Zr4SeS3 (C2)

Zr4SeS3 was built from ZrS (I41md) by replacing 25% of the S by Se in an ordered pattern.

The geometry is from r2SCAN (VASP, 450 eV cutoff) under symmetry constraints. Single-point runs followed with the hybrid HSE06 (our DFT code). Values from PBEsol (GPAW) follow a separate relaxation.

Computing times, on virtual CPUs of a shared AMD EPYC server
Method | k-points | One run
r2SCAN (VASP) | 5×5×5 | not given
PBEsol (GPAW) | 5×5×5 | 4.3 min on 2 CPUs
HSE06 (our DFT code) | 3×3×3 | not given
HSE03 (VASP) | 3×3×3 | not given
One run is the wall time to compute the 8-atom cell from scratch, at fixed geometry with those k-points, plus any analysis of its bands, orbitals and charges, which differs between methods.

The formation energy's elemental references include the S8 molecule. Optical values are for the mean permittivity over polarisations, from direct transitions, broadened by 0.1 eV or more, and lack excitons, local fields and phonons. They have a k-mesh of their own (8×8×8), which can leave them a few per cent off. For HSE06 they come from the transitions of r2SCAN, all moved by the difference between the direct gaps, which can jump by a few tenths of an eV where that gap changes its k-point or its bands. The onset of absorption is not the band gap. In tests on known crystals, it was typically 23% too low in PBEsol and 8% too low in r2SCAN, but 9% too high with the hybrid HSE06.

Property | Method and value
Band gap (eV) | r2SCAN gives 0.04, HSE06 gives 0.21, PBEsol gives 0.00
Formation energy (eV/atom) | r2SCAN gives −1.761, PBEsol gives −1.717
Volume per atom (Å³) | r2SCAN gives 18.46, PBEsol gives 17.76
Onset of strong absorption (10 per μm), in eV | r2SCAN gives 0.78, HSE06 gives 0.33
Reflectance at 589 nm (%) | r2SCAN gives 46.7, HSE06 gives 50.5, PBEsol gives 46.1
Refractive index at 589 nm | r2SCAN gives 3.31, HSE06 gives 3.36, PBEsol gives 3.32

The r2SCAN gap is so narrow that the bands may be crossed or inverted.

At 0 K, the machine-learned potential SevenNet-0+D3(BJ) finds no imaginary vibration in a supercell of 64 atoms. Its r2SCAN energy of mixing from ZrS and ZrSe in the I41md structure is +16 meV/atom.

The crystal is monoclinic (C2). Its primitive cell in extended XYZ format, in Å:
8
Lattice="-3.473 3.4931 0 -3.4732 -3.4933 0 1.7366 1.7467 6.0848" pbc="T T T"
Se 0 0 5.051
S -3.473 0 5.081
S -5.22 -0.002 2.03
S -1.727 0.002 2.03
Zr 0 0 0.027
Zr -3.473 0 0.032
Zr -3.474 1.714 3.014
Zr -3.472 -1.714 3.014